Relaxed structures: TaNb3N4

A uniaxial stress strained TaNb3N4 along [010]. Positive strain is tensile. Indices refer to the conventional cell of the ordered crystal (Pmm2). On the tetragonal axes of the simpler crystal in which Nb and Ta aren't told apart, [010] is of the type <100>. The atoms and the rest of the lattice relaxed, so that the only stress is the imposed one.

TaNb3N4 (Pmm2), -3% uniaxial strain along [010], relaxed in PBE (VASP):
{"group": "Pmm2", "cell": {"a": 2.825, "b": 2.927, "c": 10.382}, "sites": [["N", "1a", 0, 0, 0.0822], ["N", "1b", 0, 0.5, 0.8304], ["N", "1c", 0.5, 0, 0.3326], ["N", "1d", 0.5, 0.5, 0.5841], ["Nb", "1a", 0, 0, 0.5005], ["Nb", "1b", 0, 0.5, 0.2505], ["Nb", "1d", 0.5, 0.5, 0.0006], ["Ta", "1c", 0.5, 0, 0.7497]]}

TaNb3N4 (Pmm2), -1.5% uniaxial strain along [010], relaxed in PBE (VASP):
{"group": "Pmm2", "cell": {"a": 2.869, "b": 2.919, "c": 10.352}, "sites": [["N", "1a", 0, 0, 0.0821], ["N", "1b", 0, 0.5, 0.8302], ["N", "1c", 0.5, 0, 0.3325], ["N", "1d", 0.5, 0.5, 0.5841], ["Nb", "1a", 0, 0, 0.5005], ["Nb", "1b", 0, 0.5, 0.2506], ["Nb", "1d", 0.5, 0.5, 0.0007], ["Ta", "1c", 0.5, 0, 0.7498]]}

TaNb3N4 (Pmm2), +1.5% uniaxial strain along [010], relaxed in PBE (VASP):
{"group": "Pmm2", "cell": {"a": 2.904, "b": 2.956, "c": 10.295}, "sites": [["N", "1a", 0, 0, 0.9179], ["N", "1b", 0, 0.5, 0.6678], ["N", "1c", 0.5, 0, 0.1701], ["N", "1d", 0.5, 0.5, 0.4159], ["Nb", "1a", 0, 0, 0.4994], ["Nb", "1c", 0.5, 0, 0.7493], ["Nb", "1d", 0.5, 0.5, 0.9991], ["Ta", "1b", 0, 0.5, 0.25]]}

TaNb3N4 (Pmm2), +3% uniaxial strain along [010], relaxed in PBE (VASP):
{"group": "Pmm2", "cell": {"a": 2.897, "b": 3.0, "c": 10.267}, "sites": [["N", "1a", 0, 0, 0.9179], ["N", "1b", 0, 0.5, 0.6679], ["N", "1c", 0.5, 0, 0.1703], ["N", "1d", 0.5, 0.5, 0.4159], ["Nb", "1a", 0, 0, 0.4993], ["Nb", "1c", 0.5, 0, 0.7493], ["Nb", "1d", 0.5, 0.5, 0.9989], ["Ta", "1b", 0, 0.5, 0.25]]}

TaNb3N4 (Pmm2), +3% uniaxial strain along [010], other dimensions held, relaxed in PBE (VASP):
{"group": "Pmm2", "cell": {"a": 2.911, "b": 3.0, "c": 10.323}, "sites": [["N", "1a", 0, 0, 0.9179], ["N", "1b", 0, 0.5, 0.6679], ["N", "1c", 0.5, 0, 0.1704], ["N", "1d", 0.5, 0.5, 0.4158], ["Nb", "1a", 0, 0, 0.4993], ["Nb", "1c", 0.5, 0, 0.7492], ["Nb", "1d", 0.5, 0.5, 0.9989], ["Ta", "1b", 0, 0.5, 0.25]]}
